Magnetic moments of SrPr2CoO5 (I4/mcm)

The starting structure is that of BaLa2ZnO5 (I4/mcm), with La replaced by Pr, Zn replaced by Co, and Ba replaced by Sr.

Method
VASP relaxed the atoms and the lattice in PBE+U, with PBE PAW potentials (O, Co, Sr_sv, Pr_3), a 520 eV cutoff, Gaussian smearing of 0.05 eV, U = 3.32 eV on Co d and 5×5×5 k-points along the computed cell's own vectors. r2SCAN was run once at that geometry, with no U, from the same starting spins. The spins are collinear and spin–orbit coupling is left out, so no moment has an orbital part. An atom's moment is the part within a sphere round it, so the atoms' moments needn't add up to the cell's. In a test, such moments on V to Ni lay typically 0.2 to 0.4 μB from measured ordered moments. In a test, a search of spin orders like the one below ended with antiparallel spins for three in four known antiferromagnets, and with parallel ones for seven in eight ferromagnets.

Computing times, on virtual CPUs of a shared server
Method | k-points | Work | Runs | Total CPU time
PBE+U (VASP) | 5×5×5 | 1 cell of 18 atoms, relaxed | 5 | 71 min
r2SCAN (VASP) | 5×5×5 | 1 cell of 18 atoms, fixed geometry | 1 | 41 min
A total includes any relaxation, mostly from another method's geometry, and further runs for band edges, spin states, other properties or references, whose cells and meshes can differ.

The 4f electrons of Pr are frozen in the core, as in Pr³⁺, so no computed moment includes theirs. By Hund's rules the free ion has 3.2 μB, from spin and orbit together, and a crystal's field can lower that. The PBE+U formation energy is against the pure elements, each relaxed by the same method but with no U on Co. It includes the fitted corrections of Wang et al. (2021) that the Materials Project uses: −0.687 eV for each O and −1.638 eV for each Co. In a test on known compounds, such values lay typically 0.05 eV per atom from measured enthalpies, and over 0.18 in one case of ten. It doesn't show whether the crystal is stable against other compounds.

Structure
The crystal is tetragonal (I4/mcm). Its 18-atom cell in JSON:
{"lattice_angstrom": [[-3.39, 3.39, 5.7958], [3.39, -3.39, 5.7958], [3.39, 3.39, -5.7958]], "species": ["O", "O", "O", "O", "O", "O", "O", "O", "O", "O", "Co", "Co", "Sr", "Sr", "Pr", "Pr", "Pr", "Pr"], "fractional": [[0.2807, 0.7807, 0.7934], [0.0127, 0.5127, 0.7934], [0.7193, 0.2193, 0.2066], [0.2193, 0.0127, 0.5], [0.5127, 0.7193, 0.5], [0.7807, 0.9873, 0.5], [0.4873, 0.2807, 0.5], [0.9873, 0.4873, 0.2066], [0.0, 0.0, 0.0], [0.5, 0.5, 0.0], [0.25, 0.75, 0.5], [0.75, 0.25, 0.5], [0.75, 0.75, 0.0], [0.25, 0.25, 0.0], [0.3269, 0.8269, 0.1537], [0.8269, 0.6731, 0.5], [0.1731, 0.3269, 0.5], [0.6731, 0.1731, 0.8463]]}

Spin moments in μB, without the 4f electrons of Pr, in the same order of atoms:
PBE+U: 0.06 −0.06 −0.06 0.06 0.06 −0.06 −0.06 0.06 0.00 0.00 2.59 −2.59 0.00 0.00 0.00 0.00 0.00 0.00
r2SCAN: 0.08 −0.08 −0.08 0.08 0.08 −0.08 −0.08 0.08 0.00 0.00 2.52 −2.52 0.00 0.00 0.00 0.00 0.00 0.00

Results
Property | Method and value
Net spin moment of the 18-atom cell, without the 4f electrons of Pr | PBE+U gives 0.00 μB, r2SCAN gives 0.00 μB
Formation energy | PBE+U gives −3.011 eV/atom
Volume | PBE+U gives 14.80 Å³ per atom

In PBE+U the state given has antiparallel spins that cancel, and a gap at the computed k-points. Its spins started with sizes of 4 μB on Co. The crystal was first relaxed from a start with parallel spins, and one other pattern of signs was then tried at that geometry. That lay 5 meV per atom of Co below the first state, so it was relaxed in its turn and is the one given. The first had parallel spins, with a net moment of 6.00 μB for this cell. So small a difference leaves the true order open. The relaxation kept the symmetry of the atoms and their starting spins. Any distortions of under 0.02 Å were then averaged out.